Relaxed structures: TaNbN2

In TaNbN2, one N atom in 18 was replaced by C, O or P. All runs used one cell of 36 atoms, in which the atoms and the lattice relaxed.

C substituting for N in TaNbN2 (P-6m2), 1 in 18, relaxed in PBEsol (VASP):
{"group": "R3m", "cell": {"a": 8.875, "c": 16.568}, "sites": [["C", "3a", 0, 0, 0.0831], ["N", "3a", 0, 0, 0.2502], ["N", "3a", 0, 0, 0.4171], ["N", "3a", 0, 0, 0.583], ["N", "3a", 0, 0, 0.7503], ["N", "3a", 0, 0, 0.9158], ["N", "18c", 0, 0.3337, 0.583], ["N", "18c", 0.0013, 0.3334, 0.4171], ["Nb", "9b", 0.2218, 0.1109, 0.0006], ["Nb", "9b", 0.2221, 0.1111, 0.3334], ["Nb", "9b", 0.2222, 0.4444, 0.3331], ["Ta", "9b", 0.1109, 0.2218, 0.1659], ["Ta", "9b", 0.1111, 0.5555, 0.1669], ["Ta", "9b", 0.1111, 0.2221, 0.8334]]}

O substituting for N in TaNbN2 (P-6m2), 1 in 18, relaxed in PBEsol (VASP):
{"group": "R3m", "cell": {"a": 8.849, "c": 16.678}, "sites": [["N", "3a", 0, 0, 0.2493], ["N", "3a", 0, 0, 0.4169], ["N", "3a", 0, 0, 0.5829], ["N", "3a", 0, 0, 0.7505], ["N", "3a", 0, 0, 0.9165], ["N", "18c", 0.0001, 0.3318, 0.0837], ["N", "18c", 0.0004, 0.3337, 0.2496], ["Nb", "9b", 0.2206, 0.4411, 0.6651], ["Nb", "9b", 0.2221, 0.4441, 0.0001], ["Nb", "9b", 0.2222, 0.4444, 0.3337], ["O", "3a", 0, 0, 0.0843], ["Ta", "9b", 0.1081, 0.5541, 0.835], ["Ta", "9b", 0.1109, 0.5554, 0.4998], ["Ta", "9b", 0.1111, 0.2222, 0.4996]]}

P substituting for N in TaNbN2 (P-6m2), 1 in 18, relaxed in PBEsol (VASP):
{"group": "R3m", "cell": {"a": 8.944, "c": 16.75}, "sites": [["N", "3a", 0, 0, 0.2532], ["N", "3a", 0, 0, 0.4172], ["N", "3a", 0, 0, 0.583], ["N", "3a", 0, 0, 0.7506], ["N", "3a", 0, 0, 0.9125], ["N", "18c", 0.0005, 0.3335, 0.9162], ["N", "18c", 0.0021, 0.3334, 0.4173], ["Nb", "9b", 0.216, 0.432, 0.6623], ["Nb", "9b", 0.2219, 0.111, 0.3344], ["Nb", "9b", 0.222, 0.111, 0.6669], ["P", "3a", 0, 0, 0.0823], ["Ta", "9b", 0.0997, 0.5499, 0.8375], ["Ta", "9b", 0.1108, 0.2217, 0.4998], ["Ta", "9b", 0.1109, 0.2218, 0.8324]]}
